Relaxed structures: Sr2CN2BrI

In Sr2CN2BrI, every N atom was replaced by P or As. Each began in the structure of Sr2CN2BrI, and the atoms and the lattice relaxed within its symmetry.

Sr2CN2BrI (Cm), relaxed in PBEsol:
{"group": "Cm", "cell": {"a": 9.844, "b": 4.323, "c": 8.159, "beta": 96.47}, "sites": [["Br", "2a", 0.0497, 0, 0.4799], ["C", "2a", 0.1747, 0.5, 0.7971], ["I", "2a", 0.3075, 0, 0.1663], ["N", "2a", 0.0582, 0.5, 0.84], ["N", "2a", 0.2912, 0.5, 0.7543], ["Sr", "2a", 0.3594, 0, 0.5955], ["Sr", "2a", 0.4928, 0.5, 0.9836]]}

Sr2CP2BrI (Cm), relaxed in PBEsol:
{"group": "Cm", "cell": {"a": 8.791, "b": 5.193, "c": 9.628, "beta": 104.18}, "sites": [["Br", "2a", 0.4518, 0.5, 0.5448], ["C", "2a", 0.3268, 0, 0.2041], ["I", "2a", 0.185, 0.5, 0.8142], ["P", "2a", 0.2024, 0, 0.3065], ["P", "2a", 0.4476, 0, 0.0974], ["Sr", "2a", 0.0665, 0, 0.9752], ["Sr", "2a", 0.0865, 0.5, 0.4411]]}

Sr2CAs2BrI (Cm), relaxed in PBEsol:
{"group": "Cm", "cell": {"a": 9.139, "b": 5.448, "c": 9.201, "beta": 106.31}, "sites": [["As", "2a", 0.1994, 0, 0.3158], ["As", "2a", 0.4478, 0, 0.0837], ["Br", "2a", 0.4567, 0.5, 0.562], ["C", "2a", 0.3237, 0, 0.2], ["I", "2a", 0.1888, 0.5, 0.8235], ["Sr", "2a", 0.0644, 0, 0.9506], ["Sr", "2a", 0.0856, 0.5, 0.4479]]}
